Relaxed structures: Sr2Au4Al3Ge

In Sr2Au4Al3Ge, one Ge atom in 4 was replaced by Si, Ga or As. All runs used one cell of 40 atoms, in which the atoms and the lattice relaxed.

Sr2Au4Al3Ge (P-4m2), relaxed in r2SCAN:
{"group": "P-4m2", "cell": {"a": 4.511, "c": 10.46}, "sites": [["Al", "1c", 0.5, 0.5, 0.5], ["Al", "2g", 0, 0.5, 0.8781], ["Au", "1a", 0, 0, 0], ["Au", "1b", 0.5, 0.5, 0], ["Au", "2g", 0, 0.5, 0.6327], ["Ge", "1d", 0, 0, 0.5], ["Sr", "2g", 0, 0.5, 0.2527]]}

Sr2Au4Al3Ge (P-4m2), relaxed in PBEsol:
{"group": "P-4m2", "cell": {"a": 4.474, "c": 10.422}, "sites": [["Al", "1c", 0.5, 0.5, 0.5], ["Al", "2g", 0, 0.5, 0.8767], ["Au", "1a", 0, 0, 0], ["Au", "1b", 0.5, 0.5, 0], ["Au", "2g", 0, 0.5, 0.6325], ["Ge", "1d", 0, 0, 0.5], ["Sr", "2g", 0, 0.5, 0.2527]]}

Sr2Au4Al3Ge (P-4m2), relaxed in HSE06:
{"group": "P-4m2", "cell": {"a": 4.514, "c": 10.506}, "sites": [["Al", "1c", 0.5, 0.5, 0.5], ["Al", "2g", 0, 0.5, 0.878], ["Au", "1a", 0, 0, 0], ["Au", "1b", 0.5, 0.5, 0], ["Au", "2g", 0, 0.5, 0.6329], ["Ge", "1d", 0, 0, 0.5], ["Sr", "2g", 0, 0.5, 0.2537]]}

Si substituting for Ge in Sr2Au4Al3Ge (P-4m2), 1 in 4, relaxed in r2SCAN:
{"group": "I-4m2", "cell": {"a": 8.999, "c": 20.915}, "sites": [["Al", "8g", 0.2498, 0.2498, 0], ["Al", "8i", 0, 0.2495, 0.6889], ["Al", "8i", 0, 0.2503, 0.1881], ["Au", "2c", 0, 0.5, 0.25], ["Au", "2d", 0, 0.5, 0.75], ["Au", "4e", 0, 0, 0.2498], ["Au", "8h", 0.2494, 0.2506, 0.25], ["Au", "8i", 0, 0.2416, 0.0645], ["Au", "8i", 0, 0.2503, 0.5662], ["Ge", "2b", 0, 0, 0.5], ["Ge", "4f", 0, 0.5, 0.0012], ["Si", "2a", 0, 0, 0], ["Sr", "8i", 0, 0.2508, 0.3766], ["Sr", "8i", 0, 0.2511, 0.8763]]}

Si substituting for Ge in Sr2Au4Al3Ge (P-4m2), 1 in 4, relaxed in PBEsol:
{"group": "I-4m2", "cell": {"a": 8.927, "c": 20.829}, "sites": [["Al", "8g", 0.2498, 0.2498, 0.5], ["Al", "8i", 0, 0.2495, 0.6883], ["Al", "8i", 0, 0.2503, 0.1873], ["Au", "2c", 0, 0.5, 0.25], ["Au", "2d", 0, 0.5, 0.75], ["Au", "4e", 0, 0, 0.2496], ["Au", "8h", 0.2493, 0.2507, 0.25], ["Au", "8i", 0, 0.2417, 0.0644], ["Au", "8i", 0, 0.2505, 0.5662], ["Ge", "2b", 0, 0, 0.5], ["Ge", "4f", 0, 0.5, 0.0013], ["Si", "2a", 0, 0, 0], ["Sr", "8i", 0, 0.2507, 0.3766], ["Sr", "8i", 0, 0.251, 0.8764]]}

Si substituting for Ge in Sr2Au4Al3Ge (P-4m2), 1 in 4, relaxed in HSE06:
{"group": "I-4m2", "cell": {"a": 9.009, "c": 20.989}, "sites": [["Al", "8g", 0.2499, 0.2499, 0.5], ["Al", "8i", 0, 0.2495, 0.689], ["Al", "8i", 0, 0.2504, 0.1881], ["Au", "2c", 0, 0.5, 0.25], ["Au", "2d", 0, 0.5, 0.75], ["Au", "4e", 0, 0, 0.2497], ["Au", "8h", 0.2494, 0.2506, 0.25], ["Au", "8i", 0, 0.2419, 0.0644], ["Au", "8i", 0, 0.2504, 0.5663], ["Ge", "2b", 0, 0, 0.5], ["Ge", "4f", 0, 0.5, 0.0011], ["Si", "2a", 0, 0, 0], ["Sr", "8i", 0, 0.2508, 0.8769], ["Sr", "8i", 0, 0.2509, 0.3771]]}

Ga substituting for Ge in Sr2Au4Al3Ge (P-4m2), 1 in 4, relaxed in r2SCAN:
{"group": "I-4m2", "cell": {"a": 8.999, "c": 20.985}, "sites": [["Al", "8g", 0.2468, 0.2468, 0], ["Al", "8i", 0, 0.2493, 0.1892], ["Al", "8i", 0, 0.2503, 0.6881], ["Au", "2c", 0, 0.5, 0.25], ["Au", "2d", 0, 0.5, 0.75], ["Au", "4e", 0, 0, 0.2511], ["Au", "8h", 0.2495, 0.2505, 0.75], ["Au", "8i", 0, 0.2477, 0.067], ["Au", "8i", 0, 0.2504, 0.5653], ["Ga", "2a", 0, 0, 0], ["Ge", "2b", 0, 0, 0.5], ["Ge", "4f", 0, 0.5, 0.001], ["Sr", "8i", 0, 0.2499, 0.3768], ["Sr", "8i", 0, 0.2511, 0.8757]]}

Ga substituting for Ge in Sr2Au4Al3Ge (P-4m2), 1 in 4, relaxed in PBEsol:
{"group": "I-4m2", "cell": {"a": 8.929, "c": 20.888}, "sites": [["Al", "8g", 0.2471, 0.2471, 0], ["Al", "8i", 0, 0.2493, 0.1886], ["Al", "8i", 0, 0.2504, 0.6874], ["Au", "2c", 0, 0.5, 0.25], ["Au", "2d", 0, 0.5, 0.75], ["Au", "4e", 0, 0, 0.2512], ["Au", "8h", 0.2494, 0.2506, 0.75], ["Au", "8i", 0, 0.2481, 0.0669], ["Au", "8i", 0, 0.2506, 0.5652], ["Ga", "2a", 0, 0, 0], ["Ge", "2b", 0, 0, 0.5], ["Ge", "4f", 0, 0.5, 0.0011], ["Sr", "8i", 0, 0.2498, 0.3767], ["Sr", "8i", 0, 0.2508, 0.8758]]}

Ga substituting for Ge in Sr2Au4Al3Ge (P-4m2), 1 in 4, relaxed in HSE06:
{"group": "I-4m2", "cell": {"a": 9.011, "c": 21.059}, "sites": [["Al", "8g", 0.2466, 0.2466, 0], ["Al", "8i", 0, 0.249, 0.1893], ["Al", "8i", 0, 0.2503, 0.688], ["Au", "2c", 0, 0.5, 0.25], ["Au", "2d", 0, 0.5, 0.75], ["Au", "4e", 0, 0, 0.2512], ["Au", "8h", 0.2494, 0.2506, 0.75], ["Au", "8i", 0, 0.2484, 0.0671], ["Au", "8i", 0, 0.2504, 0.5652], ["Ga", "2a", 0, 0, 0], ["Ge", "2b", 0, 0, 0.5], ["Ge", "4f", 0, 0.5, 0.001], ["Sr", "8i", 0, 0.2498, 0.3772], ["Sr", "8i", 0, 0.2513, 0.8761]]}

As substituting for Ge in Sr2Au4Al3Ge (P-4m2), 1 in 4, relaxed in r2SCAN:
{"group": "I-4m2", "cell": {"a": 9.04, "c": 20.913}, "sites": [["Al", "8g", 0.2478, 0.2478, 0.5], ["Al", "8i", 0, 0.25, 0.6899], ["Al", "8i", 0, 0.2507, 0.1891], ["As", "2a", 0, 0, 0], ["Au", "2c", 0, 0.5, 0.25], ["Au", "2d", 0, 0.5, 0.75], ["Au", "4e", 0, 0, 0.2487], ["Au", "8h", 0.25, 0.25, 0.25], ["Au", "8i", 0, 0.2488, 0.5675], ["Au", "8i", 0, 0.2585, 0.0668], ["Ge", "2b", 0, 0, 0.5], ["Ge", "4f", 0, 0.5, 0.5026], ["Sr", "8i", 0, 0.2472, 0.8771], ["Sr", "8i", 0, 0.2499, 0.3755]]}

As substituting for Ge in Sr2Au4Al3Ge (P-4m2), 1 in 4, relaxed in PBEsol:
{"group": "I-4m2", "cell": {"a": 8.959, "c": 20.85}, "sites": [["Al", "8g", 0.2484, 0.2484, 0.5], ["Al", "8i", 0, 0.25, 0.6891], ["Al", "8i", 0, 0.2507, 0.1883], ["As", "2a", 0, 0, 0], ["Au", "2c", 0, 0.5, 0.25], ["Au", "2d", 0, 0.5, 0.75], ["Au", "4e", 0, 0, 0.2488], ["Au", "8h", 0.2498, 0.2502, 0.25], ["Au", "8i", 0, 0.2488, 0.5672], ["Au", "8i", 0, 0.2573, 0.0666], ["Ge", "2b", 0, 0, 0.5], ["Ge", "4f", 0, 0.5, 0.5024], ["Sr", "8i", 0, 0.2477, 0.8768], ["Sr", "8i", 0, 0.25, 0.3757]]}

As substituting for Ge in Sr2Au4Al3Ge (P-4m2), 1 in 4, relaxed in HSE06:
{"group": "I-4m2", "cell": {"a": 9.037, "c": 21.036}, "sites": [["Al", "8g", 0.2476, 0.2476, 0.5], ["Al", "8i", 0, 0.2498, 0.6899], ["Al", "8i", 0, 0.2509, 0.1889], ["As", "2a", 0, 0, 0], ["Au", "2c", 0, 0.5, 0.25], ["Au", "2d", 0, 0.5, 0.75], ["Au", "4e", 0, 0, 0.2486], ["Au", "8h", 0.25, 0.25, 0.25], ["Au", "8i", 0, 0.2488, 0.5677], ["Au", "8i", 0, 0.2579, 0.0668], ["Ge", "2b", 0, 0, 0.5], ["Ge", "4f", 0, 0.5, 0.5026], ["Sr", "8i", 0, 0.2473, 0.8776], ["Sr", "8i", 0, 0.25, 0.3761]]}
